Relaxed structures from a DFT study of Zn on Ce's site in CeO2 (Fm-3m)

They can include metastable forms and reference structures, such as a clean host or a free molecule. Learned potentials proposed many of the starting structures, and made any amorphous part.

A periodic cell (Ce19O40Zn, charge +3, net moment 1 μB), relaxed in DD-RSH-CAM:
60
Lattice="-2.7188 5.4377 8.1565 8.1565 5.4377 2.7188 -8.1565 5.4377 -2.7188" pbc="T T T"
O -4.096 4.106 -1.335
O -4.176 6.797 -1.322
O -6.916 6.817 -1.236
O -1.28 1.233 0.045
Ce -2.813 2.874 -0.002
Ce -5.507 5.463 0.039
Ce -2.814 8.044 0.11
Zn 0.087 10.814 0.675
O 1.317 6.792 1.324
O -1.326 3.972 1.404
O -4.097 4.108 1.418
O 1.506 4.104 1.374
O -1.397 6.723 1.354
O -4.098 6.801 1.409
O 3.999 6.845 1.362
O -4.149 9.475 1.378
O -1.416 9.505 1.423
O 1.4 9.464 1.378
O -6.812 6.826 1.455
Ce 2.789 5.453 2.715
Ce -0.009 8.155 2.681
Ce -2.847 10.708 2.748
Ce 0.134 2.857 2.786
Ce -2.697 5.433 2.785
Ce -5.49 8.147 2.782
O -1.396 12.232 3.751
O -1.337 6.814 4.031
O -9.761 9.461 4.024
O -1.34 4.101 4.128
O 1.376 4.125 4.082
O -4.078 6.765 4.147
O 1.417 6.815 4.075
O 4.186 6.801 4.097
O -6.973 9.519 4.098
O -4.152 9.485 4.085
O -1.406 9.502 4.145
O 1.324 9.524 4.068
O -4.087 12.148 4.064
Ce -2.69 13.399 5.2
Ce 0.075 5.581 5.393
Ce 2.723 8.166 5.434
Ce -0.013 10.833 5.42
Ce -2.644 8.16 5.475
Ce -5.49 10.909 5.469
O -1.202 6.908 6.685
O -1.37 12.235 6.655
O -4.138 6.786 6.79
O 1.429 6.816 6.804
O -1.405 9.54 6.837
O 1.301 9.528 6.771
O -4.108 9.616 6.816
O -4.135 12.407 6.771
O 4.038 9.448 6.918
O 1.352 12.216 6.851
O -2.825 15.22 7.006
Ce 2.601 10.9 8.05
Ce -0.052 8.111 8.128
Ce -2.724 10.887 8.132
Ce 0.011 13.565 8.257
O 1.668 9.554 9.549

A periodic cell (Ce19O40Zn, charge +2), relaxed in DD-RSH-CAM:
60
Lattice="-2.7188 5.4377 8.1565 8.1565 5.4377 2.7188 -8.1565 5.4377 -2.7188" pbc="T T T"
O -4.113 4.113 -1.34
O -6.94 6.794 -1.263
O -4.191 6.807 -1.326
O -1.312 1.188 0.032
Ce -2.829 2.871 -0.016
Ce -5.522 5.468 0.023
Ce -2.8 8.064 0.126
Zn 0.105 10.733 0.494
O 1.301 6.791 1.322
O -1.328 3.948 1.373
O -4.104 4.113 1.416
O 1.511 4.098 1.381
O -1.399 6.711 1.376
O -6.802 6.823 1.441
O -4.092 6.816 1.404
O 3.98 6.842 1.377
O -4.171 9.506 1.389
O -1.441 9.492 1.439
O 1.385 9.459 1.403
Ce 2.77 5.471 2.729
Ce -0.009 8.154 2.695
Ce 0.123 2.832 2.771
Ce -2.718 5.433 2.78
Ce -5.489 8.165 2.78
Ce -2.832 10.738 2.77
O -1.369 12.236 3.782
O -9.484 9.467 4.006
O -1.378 4.112 4.07
O 1.338 4.112 4.086
O -4.094 6.785 4.141
O -1.351 6.815 4.05
O 1.421 6.813 4.071
O 4.191 6.819 4.121
O -6.87 9.518 4.095
O -4.11 9.503 4.087
O 1.324 9.524 4.082
O -4.075 12.183 4.098
O -1.391 9.506 4.153
Ce -2.662 13.484 5.293
Ce 0.015 5.532 5.423
Ce -0.016 10.836 5.42
Ce -2.647 8.163 5.475
Ce 2.722 8.158 5.455
Ce -5.479 10.922 5.465
O -1.224 6.914 6.703
O -1.396 12.194 6.677
O -4.171 6.823 6.784
O 1.412 6.811 6.806
O -1.417 9.531 6.84
O 1.288 9.527 6.786
O -4.12 9.618 6.808
O 1.331 12.22 6.843
O -4.153 12.397 6.805
O 4.014 9.472 6.919
O -2.725 15.117 6.931
Ce -0.059 8.105 8.134
Ce -2.738 10.886 8.133
Ce 2.595 10.912 8.06
Ce -0.036 13.586 8.22
O 1.693 9.558 9.559

A periodic cell (Ce19O40Zn, charge +1, net moment 1 μB), relaxed in DD-RSH-CAM:
60
Lattice="-2.7188 5.4377 8.1565 8.1565 5.4377 2.7188 -8.1565 5.4377 -2.7188" pbc="T T T"
O -4.02 4.076 -1.338
O -4.262 6.815 -1.348
Ce -2.644 2.694 -0.012
Ce 0.005 5.455 0.023
Zn -0.024 10.122 0.048
Ce -5.351 5.307 0.083
Ce -2.721 8.177 0.06
O -6.795 6.787 1.05
O -1.359 4.147 1.347
O 1.394 3.942 1.385
O -4.074 4.081 1.391
O 4.142 4.128 1.392
O 1.362 6.745 1.385
O -4.054 6.783 1.376
O -4.099 9.519 1.37
O -1.391 9.473 1.388
O -1.339 6.814 1.466
O 1.412 9.474 1.45
Ce 2.737 5.482 2.733
Ce -5.43 8.164 2.686
Ce -2.671 10.92 2.683
Ce -0.131 2.783 2.767
Ce -2.709 5.478 2.752
Ce 0.012 8.155 2.784
O -4.064 6.837 4.026
O -1.346 4.094 4.06
O 1.333 4.091 4.139
O 1.39 6.782 4.083
O 4.087 6.795 4.06
O -9.448 9.473 4.055
O -6.763 9.549 4.109
O -4.091 9.529 4.08
O -1.361 9.565 4.051
O -4.098 12.253 4.102
O 6.751 6.933 4.231
O 1.369 9.497 4.171
O -1.362 12.263 4.173
O -1.337 6.823 4.287
Ce 0.071 5.359 5.428
Ce -2.824 8.276 5.375
Ce -0.023 10.897 5.427
Ce 2.748 8.142 5.468
Ce -5.467 10.906 5.462
Ce -2.746 13.613 5.488
O -4.159 6.994 6.66
O 1.346 12.286 6.669
O 1.326 6.844 6.791
O -1.301 9.521 6.769
O 4.118 9.546 6.821
O -4.038 9.621 6.787
O 1.423 9.573 6.858
O -1.394 12.224 6.855
O -4.154 12.275 6.859
O -1.36 6.822 7.111
Ce 0.178 8.368 8.166
Ce 2.824 10.943 8.201
Ce 0.012 13.592 8.157
O -1.735 6.505 8.305
O 4.093 9.52 9.517
O 1.344 12.235 9.489

A periodic cell (Ce19O40Zn), relaxed in DD-RSH-CAM:
60
Lattice="-2.7188 5.4377 8.1565 8.1565 5.4377 2.7188 -8.1565 5.4377 -2.7188" pbc="T T T"
O -4.013 4.067 -1.335
O -4.237 6.798 -1.327
Ce -2.662 2.684 0.003
Ce 0.003 5.457 0.025
Ce -2.708 8.196 0.045
Zn 0.023 10.311 0.041
Ce -5.356 5.316 0.069
O -6.792 6.79 1.039
O 1.381 3.942 1.401
O -4.08 4.082 1.388
O 4.121 4.098 1.383
O -1.359 4.157 1.36
O 1.347 6.73 1.404
O -4.058 6.786 1.401
O -1.352 6.839 1.428
O -4.077 9.513 1.375
O -1.359 9.517 1.382
O 1.43 9.458 1.458
Ce 2.727 5.452 2.74
Ce -5.418 8.176 2.706
Ce -2.675 10.912 2.707
Ce -0.121 2.788 2.776
Ce -2.705 5.488 2.755
Ce 0.003 8.165 2.766
O -1.349 4.095 4.077
O -4.065 6.82 4.052
O 1.376 6.789 4.102
O 4.069 6.786 4.061
O -9.45 9.47 4.061
O -6.775 9.533 4.123
O -4.098 9.519 4.096
O -1.361 9.552 4.071
O -4.065 12.252 4.095
O 1.345 4.089 4.153
O -1.351 6.816 4.191
O 1.365 9.506 4.165
O -1.343 12.257 4.195
O 6.715 6.947 4.265
Ce -2.797 8.216 5.438
Ce -0.019 10.88 5.442
Ce 0.042 5.394 5.477
Ce 2.741 8.144 5.469
Ce -5.444 10.891 5.459
Ce -2.731 13.622 5.499
O -4.204 6.968 6.683
O 1.353 12.265 6.668
O 1.392 6.809 6.814
O -1.334 6.857 6.833
O 1.389 9.531 6.843
O 4.101 9.541 6.828
O -4.036 9.595 6.808
O -1.326 9.566 6.798
O -4.139 12.275 6.838
O -1.387 12.245 6.875
Ce 0.096 8.259 8.135
O -1.622 6.599 8.214
Ce 2.781 10.909 8.201
Ce -0.001 13.598 8.169
O 4.096 9.532 9.53
O 1.316 12.217 9.492

A periodic cell (Ce19O40Zn, charge -1, net moment 1 μB), relaxed in DD-RSH-CAM:
60
Lattice="-2.7188 5.4377 8.1565 8.1565 5.4377 2.7188 -8.1565 5.4377 -2.7188" pbc="T T T"
O -4.141 3.95 -1.333
O -6.695 6.982 -1.26
Ce -2.73 2.685 -0.003
Ce -5.495 5.418 -0.033
Ce -0.011 5.439 0
Ce -2.821 8.111 0.057
Zn -0.147 10.754 0.447
O -1.362 3.91 1.308
O -1.421 6.615 1.338
O -4.132 6.889 1.321
O -4.162 9.606 1.35
O 1.273 9.648 1.322
O -4.093 4.154 1.407
O 1.357 4.22 1.355
O -6.832 6.662 1.394
O 3.985 6.672 1.37
O 1.297 6.924 1.352
O -1.504 9.289 1.465
Ce 0.006 2.693 2.678
Ce -2.749 5.413 2.71
Ce 2.681 5.441 2.723
Ce -0.035 8.145 2.712
Ce -5.476 8.172 2.723
Ce -2.733 10.845 2.707
O -9.348 9.268 3.895
O -1.406 4.178 3.999
O -4.117 6.674 3.999
O -1.4 6.881 4.046
O 1.359 9.387 4.04
O 1.316 3.954 4.08
O 6.813 6.646 4.085
O 1.356 6.689 4.078
O 4.084 6.882 4.076
O -4.058 9.393 4.058
O -6.745 9.641 4.097
O -1.346 9.608 4.111
O -4.07 12.112 4.068
O -1.372 12.322 4.065
Ce 2.714 8.152 5.44
Ce -5.443 10.893 5.411
Ce -0.024 10.857 5.431
Ce -2.635 13.587 5.377
Ce -0.052 5.442 5.464
Ce -2.706 8.114 5.453
O -4.249 6.999 6.637
O -1.274 6.779 6.71
O 1.318 9.621 6.748
O 1.389 6.903 6.803
O -1.41 9.405 6.823
O -4.11 9.725 6.789
O -6.774 12.081 6.787
O -1.388 12.074 6.784
O 1.339 12.343 6.825
O -4.074 12.612 6.803
O 4.025 9.399 6.887
Ce -0.04 8.111 8.128
Ce 2.639 10.942 8.111
Ce -0.061 13.63 8.154
O 1.436 9.392 9.481
O 4.278 10.109 9.691

A periodic cell (Ce19O40Zn, charge -2), relaxed in DD-RSH-CAM:
60
Lattice="-2.7188 5.4377 8.1565 8.1565 5.4377 2.7188 -8.1565 5.4377 -2.7188" pbc="T T T"
O -6.697 6.897 -1.251
Ce -2.73 2.73 -0.006
Ce -5.478 5.438 -0.04
Ce -2.73 8.147 -0.006
O -1.377 4.078 1.339
O -1.377 6.799 1.338
O -4.093 4.07 1.357
O 1.332 4.102 1.354
O 4.049 4.078 1.378
O -6.812 6.787 1.401
O -4.093 6.806 1.358
O 1.331 6.773 1.354
O 4.05 6.799 1.377
O -4.099 9.521 1.364
O -1.402 9.508 1.374
O 1.46 9.416 1.468
Ce 0.015 2.686 2.686
Ce -2.722 5.438 2.708
Ce 2.693 5.438 2.72
Zn 7.477 5.439 2.721
Ce -5.446 8.161 2.723
Ce 0.015 8.191 2.687
Ce -2.722 10.876 2.742
O -1.388 4.088 4.033
O -1.388 6.788 4.033
O -9.411 9.419 3.967
O 1.35 4.066 4.073
O -4.093 6.789 4.078
O 1.35 6.81 4.072
O 4.058 6.793 4.083
O 6.754 6.807 4.092
O -6.758 9.527 4.08
O -4.063 9.51 4.073
O -1.351 9.516 4.089
O 1.344 9.527 4.12
O -4.062 12.241 4.072
O -1.351 12.236 4.09
Ce 2.71 8.153 5.442
Ce -5.417 10.876 5.428
Ce -0.044 5.438 5.459
Ce -2.691 8.117 5.467
Ce -0.003 10.875 5.456
Ce -2.692 13.635 5.468
O -1.256 6.895 6.686
O -4.123 6.805 6.787
O 1.398 6.786 6.799
O -6.76 9.528 6.781
O -4.069 9.511 6.791
O -1.371 9.537 6.809
O 1.354 9.511 6.81
O 4.063 9.524 6.798
O -6.761 12.224 6.781
O -4.07 12.241 6.792
O -1.37 12.215 6.808
O 1.353 12.241 6.811
Ce -0.043 8.11 8.159
Ce -2.721 10.875 8.151
Ce 2.692 10.875 8.157
Ce -0.043 13.642 8.159
O 4.033 9.509 9.506

A periodic cell (Ce19O40Zn, charge -1, net moment 1 μB), relaxed in DD-RSH-CAM:
60
Lattice="-2.7188 5.4377 8.1565 8.1565 5.4377 2.7188 -8.1565 5.4377 -2.7188" pbc="T T T"
O -4.098 4.096 -1.36
O -4.096 6.781 -1.363
O -6.791 6.844 -1.339
Ce -5.513 5.439 -0.071
Ce -2.779 2.732 0.055
Ce -2.779 8.143 0.053
Zn -0.415 10.869 0.263
O -1.381 4.092 1.333
O -1.381 6.782 1.331
O -4.081 4.055 1.358
O 1.342 4.097 1.35
O 4.085 4.062 1.365
O -6.807 6.796 1.357
O -4.083 6.821 1.357
O 1.341 6.781 1.351
O 4.085 6.815 1.366
O -4.125 9.524 1.361
O -1.44 9.476 1.421
O 1.36 9.473 1.376
Ce 0.008 2.697 2.679
Ce -2.731 5.439 2.716
Ce 2.697 5.438 2.71
Ce -5.458 8.17 2.729
Ce 0.008 8.178 2.68
Ce -2.748 10.877 2.745
O -9.363 9.387 3.916
O -1.394 4.089 4.007
O -1.393 6.789 4.007
O 1.345 4.073 4.069
O -4.114 6.81 4.091
O 1.347 6.804 4.069
O 4.033 6.791 4.081
O 6.721 6.832 4.136
O -6.733 9.534 4.095
O -4.056 9.527 4.067
O -1.355 9.507 4.115
O 1.35 9.519 4.074
O -4.056 12.227 4.067
O -1.356 12.247 4.114
Ce -0.019 5.438 5.441
Ce -2.643 8.13 5.426
Ce 2.698 8.144 5.448
Ce -5.431 10.876 5.435
Ce -0.005 10.876 5.44
Ce -2.643 13.624 5.428
O -1.206 6.929 6.634
O -4.029 6.569 6.834
O 1.424 6.778 6.814
O -4.101 9.417 6.793
O 1.33 9.511 6.782
O 4.041 9.504 6.814
O -1.389 9.551 6.809
O -1.388 12.203 6.809
O 1.33 12.239 6.784
O -4.102 12.334 6.793
Ce -0.044 8.107 8.146
Ce -2.727 10.876 8.143
Ce 2.666 10.875 8.124
Ce -0.045 13.646 8.146
O 4.128 9.752 9.557

A periodic cell (Ce19O40Zn, charge +4), relaxed in DD-RSH-CAM:
60
Lattice="-2.7188 5.4377 8.1565 8.1565 5.4377 2.7188 -8.1565 5.4377 -2.7188" pbc="T T T"
O -4.098 4.147 -1.288
O -4.215 6.836 -1.271
O -6.994 6.838 -1.24
Ce -2.865 2.915 0.006
Ce -5.524 5.473 0.074
Ce -2.845 8.044 0.136
Zn 0.04 10.827 0.862
O 1.345 6.784 1.339
O -1.35 3.939 1.377
O -4.122 4.095 1.414
O 1.492 4.115 1.401
O -1.392 6.763 1.371
O -6.8 6.87 1.441
O -4.152 9.468 1.388
O 1.396 9.451 1.425
O -4.09 6.789 1.458
O -1.422 9.613 1.465
Ce 2.797 5.462 2.718
Ce 0.003 8.146 2.718
Ce 0.138 2.891 2.823
Ce -2.72 5.454 2.813
Ce -5.503 8.174 2.801
Ce -2.871 10.727 2.785
O -1.379 12.216 3.827
O -1.365 6.795 4.03
O -9.817 9.641 4.023
O -1.345 4.091 4.111
O 1.378 4.175 4.106
O 4.258 6.793 4.062
O 1.422 6.857 4.093
O -7.021 9.513 4.117
O -4.189 9.545 4.099
O 1.288 9.568 4.092
O -4.08 12.204 4.069
O -4.145 6.835 4.218
O -1.439 9.478 4.171
Ce -2.672 13.437 5.223
Ce 0.041 5.588 5.428
Ce -0.051 10.881 5.404
Ce -2.628 8.203 5.484
Ce 2.706 8.163 5.464
Ce -5.494 10.921 5.482
O -3.479 5.616 6.495
O -1.12 7.053 6.633
O -1.405 12.32 6.685
O 1.452 6.794 6.844
O -4.12 9.475 6.806
O 1.281 9.512 6.775
O 1.277 12.213 6.799
O -4.165 12.343 6.795
O 4.031 9.489 6.908
O -1.429 9.639 6.854
O -2.985 15.308 7.093
O -3.687 6.558 7.5
Ce 2.497 10.881 7.983
Ce -2.736 10.901 8.147
Ce -0.055 8.14 8.166
Ce -0.041 13.604 8.234
O 1.384 12.327 9.479
O 1.612 9.57 9.557
